Relaxed structures: SiCO4

Biaxial strain was applied to SiCO4 in the (001) plane. Positive strain is tensile. Indices refer to the conventional cell of the ordered crystal (P21). The atoms and the rest of the lattice relaxed, so that the only stress is the imposed one.

SiCO4 (P21), -2.4% biaxial strain in the (001) plane, relaxed in PBEsol (VASP):
{"group": "P2_1", "cell": {"a": 4.37, "b": 4.166, "c": 6.293, "beta": 90.34}, "sites": [["C", "2a", 0.068, 0.1741, 0.106], ["O", "2a", 0.0375, 0.8293, 0.0744], ["O", "2a", 0.0798, 0.7482, 0.7074], ["O", "2a", 0.3736, 0.2269, 0.1372], ["O", "2a", 0.4744, 0.2003, 0.5917], ["Si", "2a", 0.4371, 0.8212, 0.648]]}

SiCO4 (P21), -1.2% biaxial strain in the (001) plane, relaxed in PBEsol (VASP):
{"group": "P2_1", "cell": {"a": 4.424, "b": 4.218, "c": 6.25, "beta": 90.29}, "sites": [["C", "2a", 0.065, 0.1764, 0.1063], ["O", "2a", 0.037, 0.8326, 0.0747], ["O", "2a", 0.0856, 0.7473, 0.7076], ["O", "2a", 0.3673, 0.2273, 0.1389], ["O", "2a", 0.4732, 0.1952, 0.5911], ["Si", "2a", 0.4387, 0.8211, 0.6482]]}

SiCO4 (P21), +1.2% biaxial strain in the (001) plane, relaxed in PBEsol (VASP):
{"group": "P2_1", "cell": {"a": 4.532, "b": 4.32, "c": 6.176, "beta": 90.15}, "sites": [["C", "2a", 0.0591, 0.1822, 0.1069], ["O", "2a", 0.0355, 0.8393, 0.0749], ["O", "2a", 0.0973, 0.7453, 0.7083], ["O", "2a", 0.3546, 0.2288, 0.1428], ["O", "2a", 0.4723, 0.1846, 0.59], ["Si", "2a", 0.4427, 0.8198, 0.6484]]}

SiCO4 (P21), +2.4% biaxial strain in the (001) plane, relaxed in PBEsol (VASP):
{"group": "P2_1", "cell": {"a": 4.585, "b": 4.371, "c": 6.146, "beta": 90.06}, "sites": [["C", "2a", 0.056, 0.1857, 0.1071], ["O", "2a", 0.0346, 0.8425, 0.0748], ["O", "2a", 0.1033, 0.7442, 0.709], ["O", "2a", 0.3481, 0.23, 0.1451], ["O", "2a", 0.4724, 0.179, 0.5894], ["Si", "2a", 0.4451, 0.8187, 0.6485]]}

SiCO4 (P21), +2.4% biaxial strain in the (001) plane, other dimensions held, relaxed in PBEsol (VASP):
{"group": "P2_1", "cell": {"a": 4.585, "b": 4.371, "c": 6.211, "beta": 90.23}, "sites": [["C", "2a", 0.055, 0.1868, 0.107], ["O", "2a", 0.034, 0.8438, 0.0736], ["O", "2a", 0.1052, 0.7443, 0.7113], ["O", "2a", 0.3468, 0.2309, 0.1468], ["O", "2a", 0.4736, 0.1769, 0.5874], ["Si", "2a", 0.4459, 0.8173, 0.6482]]}
